Ba2GaTaO6 (Fm-3m)

Ba2GaTaO6 was built from Sr2GaTaO6 (I4/m) by replacing Sr by Ba.

PBEsol: plane-wave DFT (VASP), gave the structure
HSE06@PBE: hybrid DFT (GPAW), at the PBEsol geometry
SevenNet-l3i5+D3(BJ): machine-learned potential, relaxed for itself
LAK: meta-GGA DFT (VASP), at the PBEsol geometry

Computing times, on virtual CPUs of a shared Intel Xeon server
Method | k-points | One run
PBEsol (VASP) | 6×6×6 | not given
LAK (VASP) | 6×6×6 | not given
HSE06@PBE (GPAW) | 3×3×3 | 2.6 min on 2 CPUs
SevenNet-l3i5+D3(BJ) | n/a | 1.1 s on 1 CPU
One run is the wall time to compute the 10-atom cell from scratch, at fixed geometry with those k-points, plus any analysis of its bands, orbitals and charges, which differs between methods.

A static permittivity above about 25 can be sensitive to the pseudopotentials for Ba and Ta. Programs then differ by 10 to 40%, and two that agree can share an error.

The crystal is cubic, Fm-3m (No. 225), with a = 8.034 Å. Its sites are O 24e (0, 0, 0.252); Ga 4a (0, 0, 0); Ba 8c (1/4, 1/4, 1/4); Ta 4b (0, 0, 1/2). Ta has 6 O at 2.00 Å; Ga has 6 O at 2.02 Å.

Property | Method and value
Band gap (eV) | PBEsol gives 3.94, HSE06@PBE gives 5.80, LAK gives 4.69
Formation energy (eV/atom) | PBEsol gives −2.875, SevenNet-l3i5+D3(BJ) gives −2.811
Volume per atom (Å³) | PBEsol gives 12.96, SevenNet-l3i5+D3(BJ) gives 13.30
Mean static permittivity | PBEsol gives 27.3
Bulk modulus (GPa) | PBEsol gives 169, SevenNet-l3i5+D3(BJ) gives 157
Long-wavelength refractive index | PBEsol gives 2.21
Shear modulus (GPa) | PBEsol gives 91, SevenNet-l3i5+D3(BJ) gives 86
Debye temperature from elasticity (K) | PBEsol gives 477, SevenNet-l3i5+D3(BJ) gives 464
Highest TO phonon at Γ (cm⁻¹) | PBEsol gives 789, SevenNet-l3i5+D3(BJ) gives 758

In PBEsol the gap is direct; the valence edge is mainly O p; the conduction edge is mainly Ta d.

At 0 K, PBEsol finds no imaginary vibration at the zone centre.